Relaxed structures: Sr5S4Se

In Sr5S4Se, a fraction x of the S atoms was replaced by Te. Every composition used one cell of 10 atoms with 4 of these sites, and the atoms and the lattice relaxed.

Sr5TeS3Se (Cm), relaxed in PBEsol:
{"group": "Cm", "cell": {"a": 14.383, "b": 4.34, "c": 10.682, "beta": 119.53}, "sites": [["S", "2a", 0.0979, 0.5, 0.907], ["S", "2a", 0.2025, 0, 0.2964], ["S", "2a", 0.3986, 0, 0.1007], ["Se", "2a", 0.003, 0, 0.4948], ["Sr", "2a", 0.0049, 0, 0.0121], ["Sr", "2a", 0.0978, 0.5, 0.3829], ["Sr", "2a", 0.1931, 0, 0.8159], ["Sr", "2a", 0.2986, 0.5, 0.1962], ["Sr", "2a", 0.4054, 0, 0.5926], ["Te", "2a", 0.2982, 0.5, 0.7013]]}

Sr5TeS3Se (Cm), relaxed in r2SCAN:
{"group": "Cm", "cell": {"a": 14.575, "b": 4.398, "c": 10.818, "beta": 119.51}, "sites": [["S", "2a", 0.0987, 0.5, 0.9071], ["S", "2a", 0.2019, 0, 0.2959], ["S", "2a", 0.3989, 0, 0.1012], ["Se", "2a", 0.0023, 0, 0.4947], ["Sr", "2a", 0.0051, 0, 0.012], ["Sr", "2a", 0.0975, 0.5, 0.3834], ["Sr", "2a", 0.1935, 0, 0.8157], ["Sr", "2a", 0.2985, 0.5, 0.1963], ["Sr", "2a", 0.4052, 0, 0.5924], ["Te", "2a", 0.2985, 0.5, 0.7014]]}

Sr5Te2S2Se (C2/m), relaxed in r2SCAN:
{"group": "C2/m", "cell": {"a": 14.933, "b": 4.485, "c": 11.026, "beta": 119.48}, "sites": [["S", "4i", 0.1005, 0.5, 0.9038], ["Se", "2c", 0, 0, 0.5], ["Sr", "2a", 0, 0, 0], ["Sr", "4i", 0.087, 0.5, 0.3911], ["Sr", "4i", 0.1943, 0, 0.8141], ["Te", "4i", 0.204, 0, 0.2999]]}

Sr5Te3SSe (Cm), relaxed in r2SCAN:
{"group": "Cm", "cell": {"a": 15.273, "b": 4.569, "c": 11.251, "beta": 119.46}, "sites": [["S", "2a", 0.3996, 0, 0.1028], ["Se", "2a", 0.0014, 0, 0.4973], ["Sr", "2a", 0.0891, 0.5, 0.3927], ["Sr", "2a", 0.2022, 0, 0.8051], ["Sr", "2a", 0.3119, 0.5, 0.1995], ["Sr", "2a", 0.4067, 0, 0.5939], ["Sr", "2a", 0.4901, 0.5, 0.0088], ["Te", "2a", 0.0989, 0.5, 0.9055], ["Te", "2a", 0.2008, 0, 0.2981], ["Te", "2a", 0.2992, 0.5, 0.6962]]}

Sr5Te4Se (C2/m), relaxed in PBEsol:
{"group": "C2/m", "cell": {"a": 15.31, "b": 4.61, "c": 11.312, "beta": 119.53}, "sites": [["Se", "2c", 0, 0, 0.5], ["Sr", "2a", 0, 0, 0], ["Sr", "4i", 0.0936, 0.5, 0.405], ["Sr", "4i", 0.1961, 0, 0.7903], ["Te", "4i", 0.1023, 0.5, 0.9008], ["Te", "4i", 0.1981, 0, 0.3037]]}
